Crystal record: NaBiSn2O6 (C2/m)

The starting structure is that of NaBiTi2O6 (C2/m), with Ti replaced by Sn.

How was it computed?
Structure relaxed by PBE in the program VASP. Also run on that structure: the hybrid HSE06@PBE (GPAW). Relaxed separately: the machine-learned potential MACE-MPA-0.

Computing times, on virtual CPUs of a shared server
Method | k-points | One run
PBE (VASP) | 5×5×5 | not given
HSE06@PBE (GPAW) | 3×3×3 | 4.4 min on 4 CPUs
MACE-MPA-0 | n/a | under 1 s on 1 CPU
One run is the wall time to compute the 10-atom cell from scratch, at fixed geometry with those k-points, plus any analysis of its bands, orbitals and charges, which differs between methods.

A machine-learned potential finds that this structure, once disturbed, distorts and gains at least 9 meV per atom. The HSE06@PBE k-mesh misses a band edge, which was reached by a step of 0.20 eV along the PBE bands. Spin-orbit coupling is left out of the properties listed below, though the crystal holds Bi.

Where are the atoms?
The crystal is monoclinic (C2/m). Its primitive cell in POSCAR format:
NaBiSn2O6
1.0
5.6365 -2.8626 0.0126
5.6365 2.8626 0.0126
-2.2021 0 5.2943
O Na Sn Bi
6 1 2 1
Direct
0.8269 0.8269 0.1072
0.1731 0.1731 0.8928
0.8744 0.3755 0.3531
0.6245 0.1256 0.6469
0.1256 0.6245 0.6469
0.3755 0.8744 0.3531
0.5 0.5 0.5
0.7656 0.7656 0.3791
0.2344 0.2344 0.6209
0 0 0

What does the calculation predict?
Band gap (eV): PBE gives 1.89, HSE06@PBE gives 3.03
Formation energy (eV/atom): PBE gives −1.429, MACE-MPA-0 gives −1.573
Volume per atom (Å³): PBE gives 17.10, MACE-MPA-0 gives 16.92
Bulk modulus (GPa): MACE-MPA-0 gives 48

In PBE the gap is indirect; the valence edge is mainly O p; the conduction edge is mainly O p and Sn s.

What is known of its stability?
At 0 K, MACE-MPA-0 finds it unstable, with imaginary vibration at the zone centre (down to 74i cm⁻¹).